Relaxed structures: RbNbS3

Films of RbNbS3 with (010) faces were cut to different thicknesses. Each has the bulk's composition, and bare surfaces. Indices refer to the conventional cell of the ordered crystal (Cmc21). The in-plane lattice was held at the bulk's, and all atoms relaxed.

The (010) surface of RbNbS3 (Cmc21), 6.1 Å film, relaxed in PBEsol:
10
Lattice="7.0241 0 0 0 5.8852 0 0 0 17.1538" pbc="T T F"
S 0 3.526 6.496
Rb 3.512 3.504 6.797
S 1.649 0.36 7.648
S 5.375 0.36 7.648
Nb 0 2.021 8.15
Nb 0 4.963 9.003
S 1.649 3.303 9.506
S 5.375 3.303 9.506
Rb 3.512 0.561 10.357
S 0 0.583 10.658

The (010) surface of RbNbS3 (Cmc21), 12.2 Å film, relaxed in PBEsol:
20
Lattice="7.0241 0 0 0 5.8852 0 0 0 23.2331" pbc="T T F"
S 0 3.57 6.537
Rb 3.512 3.491 6.837
S 1.668 0.392 7.641
S 5.356 0.392 7.641
Nb 0 1.995 8.146
Nb 0 4.941 8.972
S 1.641 3.316 9.538
S 5.383 3.316 9.538
Rb 3.512 0.477 10.559
S 0 0.594 10.618
S 3.512 3.537 12.615
Rb 0 3.42 12.674
S 1.871 0.373 13.695
S 5.153 0.373 13.695
Nb 3.512 1.998 14.261
Nb 3.512 4.938 15.087
S 1.844 3.335 15.592
S 5.18 3.335 15.592
Rb 0 0.548 16.396
S 3.512 0.627 16.696

The (010) surface of RbNbS3 (Cmc21), 18.2 Å film, relaxed in PBEsol:
30
Lattice="7.0241 0 0 0 5.8852 0 0 0 29.3123" pbc="T T F"
S 0 3.556 6.507
Rb 3.512 3.503 6.831
S 1.666 0.389 7.657
S 5.358 0.389 7.657
Nb 0 2.024 8.144
Nb 0 4.971 8.972
S 1.636 3.312 9.523
S 5.388 3.312 9.523
Rb 3.512 0.486 10.57
S 0 0.581 10.645
S 3.512 3.54 12.612
Rb 0 3.414 12.691
S 1.854 0.39 13.714
S 5.17 0.39 13.714
Nb 3.512 2.001 14.263
Nb 3.512 4.944 15.049
S 1.854 3.333 15.598
S 5.17 3.333 15.598
Rb 0 0.472 16.621
S 3.512 0.597 16.701
Rb 3.512 3.429 18.742
S 0 3.523 18.668
S 1.636 0.369 19.79
S 5.388 0.369 19.79
Nb 0 2.028 20.34
Nb 0 4.967 21.168
S 1.666 3.331 21.655
S 5.358 3.331 21.655
Rb 3.512 0.56 22.481
S 0 0.613 22.806
